Tetragonal SiWS5 from first principles

This crystal was derived from SnWO5 (I4mm; itself made from Ta2O5 by substitution) by replacing Sn by Si, then replacing O by S.

Method
PBEsol: plane-wave DFT (VASP), gave the structure
PET-OMAD-S: machine-learned potential, relaxed for itself

Computing times, on virtual CPUs of a shared server
Method | k-points | One run
PBEsol (VASP) | 9×9×9 | 3 min on 4 CPUs
PET-OMAD-S | n/a | under 1 s on 1 CPU
One run is the wall time to compute the 7-atom cell from scratch, at fixed geometry with those k-points, plus any analysis of its bands, orbitals and charges, which differs between methods.

A machine-learned potential finds that this structure, once disturbed, distorts and gains at least 429 meV per atom. The density of states is a broadened average over interpolated bands, and can be 20% or more from the value at the Fermi level itself. The formation energy's elemental references include the S8 molecule.

Structure
The crystal is tetragonal (I4mm). Its primitive cell in extended XYZ format, in Å:
7
Lattice="-3.1099 3.1099 5.1821 3.1099 -3.1099 5.1821 3.1099 3.1099 -5.1821" pbc="T T T"
S 0 0 10.144
S -1.518 1.518 2.793
S 1.518 -1.518 2.793
S 1.592 1.592 -2.389
S 1.518 1.518 2.793
Si 0 0 7.834
W 0 0 1.943

Stability
At 0 K, PET-OMAD-S finds it unstable, with imaginary vibration at the zone centre (down to 137i cm⁻¹). In PBEsol it is unstable against its elements.

Properties
Property | PBEsol | PET-OMAD-S
Formation energy (eV/atom) | 0.133 | n/a
Volume per atom (Å³) | 28.64 | 28.80
Density of states at E_F (states/eV per atom) | 0.45 | n/a

It has no band gap in PBEsol, and the states at the Fermi level are mainly S p and W d.